Relaxed structures: VMo3Ge4Si4

In VMo3Ge4Si4, every Mo atom was replaced by Ti or W. Each began in the structure of VMo3Ge4Si4, and the atoms and the lattice relaxed within its symmetry.

VMo3Ge4Si4 (Imm2), relaxed in PBEsol (VASP):
{"group": "Imm2", "cell": {"a": 4.564, "b": 9.131, "c": 8.007}, "sites": [["Ge", "2a", 0, 0, 0.6697], ["Ge", "2b", 0, 0.5, 0.6628], ["Ge", "4d", 0, 0.246, 0.1638], ["Mo", "2b", 0, 0.5, 0.9967], ["Mo", "4d", 0, 0.2496, 0.4965], ["Si", "2a", 0, 0, 0.3357], ["Si", "2b", 0, 0.5, 0.3396], ["Si", "4d", 0, 0.2472, 0.8388], ["V", "2a", 0, 0, 0.9972]]}

VMo3Ge4Si4 (Imm2), relaxed in revTPSS (VASP):
{"group": "Imm2", "cell": {"a": 4.562, "b": 9.126, "c": 8.025}, "sites": [["Ge", "2a", 0, 0, 0.6699], ["Ge", "2b", 0, 0.5, 0.6631], ["Ge", "4d", 0, 0.246, 0.1642], ["Mo", "2b", 0, 0.5, 0.9966], ["Mo", "4d", 0, 0.2495, 0.4965], ["Si", "2a", 0, 0, 0.3353], ["Si", "2b", 0, 0.5, 0.3394], ["Si", "4d", 0, 0.2471, 0.8385], ["V", "2a", 0, 0, 0.9972]]}

Ti3VGe4Si4 (Imm2), unstable to distortion according to a learned potential, relaxed in revTPSS (VASP):
{"group": "Imm2", "cell": {"a": 4.581, "b": 9.132, "c": 8.284}, "sites": [["Ge", "2a", 0, 0, 0.6746], ["Ge", "2b", 0, 0.5, 0.6615], ["Ge", "4d", 0, 0.2475, 0.166], ["Si", "2a", 0, 0, 0.3254], ["Si", "2b", 0, 0.5, 0.3422], ["Si", "4d", 0, 0.2457, 0.8376], ["Ti", "2b", 0, 0.5, 0.9968], ["Ti", "4d", 0, 0.2452, 0.4977], ["V", "2a", 0, 0, 0.9969]]}

VW3Ge4Si4 (Imm2), relaxed in PBEsol (VASP):
{"group": "Imm2", "cell": {"a": 4.576, "b": 9.155, "c": 7.998}, "sites": [["Ge", "2a", 0, 0, 0.671], ["Ge", "2b", 0, 0.5, 0.6629], ["Ge", "4d", 0, 0.2452, 0.1638], ["Si", "2a", 0, 0, 0.3352], ["Si", "2b", 0, 0.5, 0.339], ["Si", "4d", 0, 0.2468, 0.8384], ["V", "2a", 0, 0, 0.9974], ["W", "2b", 0, 0.5, 0.9968], ["W", "4d", 0, 0.2495, 0.4966]]}

VW3Ge4Si4 (Imm2), relaxed in revTPSS (VASP):
{"group": "Imm2", "cell": {"a": 4.563, "b": 9.129, "c": 8.0}, "sites": [["Ge", "2a", 0, 0, 0.6708], ["Ge", "2b", 0, 0.5, 0.6633], ["Ge", "4d", 0, 0.2455, 0.1642], ["Si", "2a", 0, 0, 0.3352], ["Si", "2b", 0, 0.5, 0.3388], ["Si", "4d", 0, 0.247, 0.8381], ["V", "2a", 0, 0, 0.9974], ["W", "2b", 0, 0.5, 0.9968], ["W", "4d", 0, 0.2493, 0.4966]]}

Ti3VGe4Si4 (Imm2), held on the lattice of VMo3Ge4Si4, relaxed in PBE (Quantum ESPRESSO):
{"group": "Imm2", "cell": {"a": 4.607, "b": 9.216, "c": 8.08}, "sites": [["Ge", "2a", 0, 0, 0.671], ["Ge", "2b", 0, 0.5, 0.6629], ["Ge", "4d", 0, 0.2469, 0.1656], ["Si", "2a", 0, 0, 0.3292], ["Si", "2b", 0, 0.5, 0.3405], ["Si", "4d", 0, 0.2451, 0.8376], ["Ti", "2b", 0, 0.5, 0.9971], ["Ti", "4d", 0, 0.2474, 0.4979], ["V", "2a", 0, 0, 0.9972]]}

Ti3VGe4Si4 (Imm2), held on the lattice of VMo3Ge4Si4, relaxed in revTPSS (VASP):
{"group": "Imm2", "cell": {"a": 4.562, "b": 9.126, "c": 8.025}, "sites": [["Ge", "2a", 0, 0, 0.6711], ["Ge", "2b", 0, 0.5, 0.6631], ["Ge", "4d", 0, 0.2471, 0.1657], ["Si", "2a", 0, 0, 0.3289], ["Si", "2b", 0, 0.5, 0.3397], ["Si", "4d", 0, 0.2455, 0.8369], ["Ti", "2b", 0, 0.5, 0.9976], ["Ti", "4d", 0, 0.2475, 0.4983], ["V", "2a", 0, 0, 0.9976]]}
